Computed properties of Cs2ZnI4 (P21/m)

This crystal was modelled from Cs2CdI4 (P21/m) by replacing Cd by Zn.

Method
The geometry is from PBEsol (VASP, 450 eV cutoff) under symmetry constraints. Single-point runs followed with the hybrid HSE06 (VASP). Values from the machine-learned potential PET-MAD-S 1.6+D3(BJ) and r2SCAN (VASP) follow a separate relaxation.

Computing times, on virtual CPUs of a shared Intel Xeon server
Method | k-points | One run
PBEsol (VASP) | 3×3×2 | 4.6 min on 2 CPUs
r2SCAN (VASP) | 3×3×2 | 3.2 min on 12 CPUs
TASK (VASP) | 3×3×2 | 6.2 min on 6 CPUs
RS-DDH (VASP) | 2×2×1 | 6.5 min on 2 CPUs
HSE06 (VASP) | 2×2×1 | 6.4 min on 2 CPUs
PET-MAD-S 1.6+D3(BJ) | n/a | under 1 s on 1 CPU
One run is the wall time to compute the 14-atom cell from scratch, at fixed geometry with those k-points, plus any analysis of its bands, orbitals and charges, which differs between methods. One run of RS-DDH (VASP) leaves out the run for its permittivity.

Spin-orbit coupling is left out of the properties listed below, though the crystal holds I. The formation energy's elemental references include the I2 molecule.

Structure
{"space_group": "P21/m (No. 11)", "abc_angstrom": [7.697, 8.113, 10.77], "angles": [90, 109.71, 90], "sites": [["Zn", "2e", 0.3234, 0.25, 0.7242], ["I", "2e", 0.0942, 0.25, 0.8541], ["I", "2e", 0.1589, 0.25, 0.4668], ["I", "4f", 0.4638, 0.0072, 0.214], ["Cs", "2e", 0.6991, 0.25, 0.5352], ["Cs", "2e", 0.8129, 0.25, 0.0938]]}

Zn has 4 I at 2.59 to 2.63 Å.

Stability
At 0 K, PBEsol finds no imaginary vibration at the zone centre.

Properties
Property | Method and value
Band gap (eV) | PBEsol gives 3.06, HSE06 gives 4.21, r2SCAN gives 3.72
Formation energy (eV/atom) | PBEsol gives −1.349, PET-MAD-S 1.6+D3(BJ) gives −1.591
Volume per atom (Å³) | PBEsol gives 45.22, PET-MAD-S 1.6+D3(BJ) gives 45.12, r2SCAN gives 47.99
Bulk modulus (GPa) | PBEsol gives 8, PET-MAD-S 1.6+D3(BJ) gives 10
Harmonic-mean electron mass (m_e) | PBEsol gives 0.376
Harmonic-mean hole mass (m_e) | PBEsol gives 0.68

In PBEsol the gap is direct; the valence edge is mainly I p.